Relaxed structures: Ge2Sb2Se5

Sheets with different numbers of (0001) layers were taken from layered Ge2Sb2Se5, stacked as in the bulk. Indices refer to the conventional cell of the ordered crystal (P-3m1). Each sheet stands free in vacuum, and its atoms and in-plane lattice relaxed.

Ge2Sb2Se5 (P-3m1), relaxed in LDA (CP2K):
{"group": "P-3m1", "cell": {"a": 3.96, "c": 15.636}, "sites": [["Ge", "2d", "1/3", "2/3", 0.8987], ["Sb", "2c", 0, 0, 0.3209], ["Se", "1a", 0, 0, 0], ["Se", "2d", "1/3", "2/3", 0.1999], ["Se", "2d", "1/3", "2/3", 0.5787]]}

A sheet of Ge2Sb2Se5 (P-3m1), 1 layer, relaxed in LDA (CP2K):
9
Lattice="3.9447 0 0 -1.9724 3.4162 0 0 0 26.4152" pbc="T T F"
Se 0 2.277 6.609
Sb 0 0 8.161
Se 1.972 1.139 10.066
Ge 0 2.277 11.61
Se 0 0 13.208
Ge 1.972 1.139 14.806
Se 0 2.277 16.349
Sb 0 0 18.254
Se 1.972 1.139 19.806

A sheet of Ge2Sb2Se5 (P-3m1), 2 layers, relaxed in LDA (CP2K):
18
Lattice="3.9522 0 0 -1.9761 3.4227 0 0 0 42.5091" pbc="T T F"
Se 0 2.282 6.84
Sb 0 0 8.386
Se 1.976 1.141 10.29
Ge 0 2.282 11.824
Se 0 0 13.426
Ge 1.976 1.141 15.006
Se 0 2.282 16.557
Sb 0 0 18.451
Se 1.976 1.141 20.027
Se 0 2.282 22.482
Sb 0 0 24.058
Se 1.976 1.141 25.952
Ge 0 2.282 27.503
Se 0 0 29.083
Ge 1.976 1.141 30.686
Se 0 2.282 32.219
Sb 0 0 34.123
Se 1.976 1.141 35.669
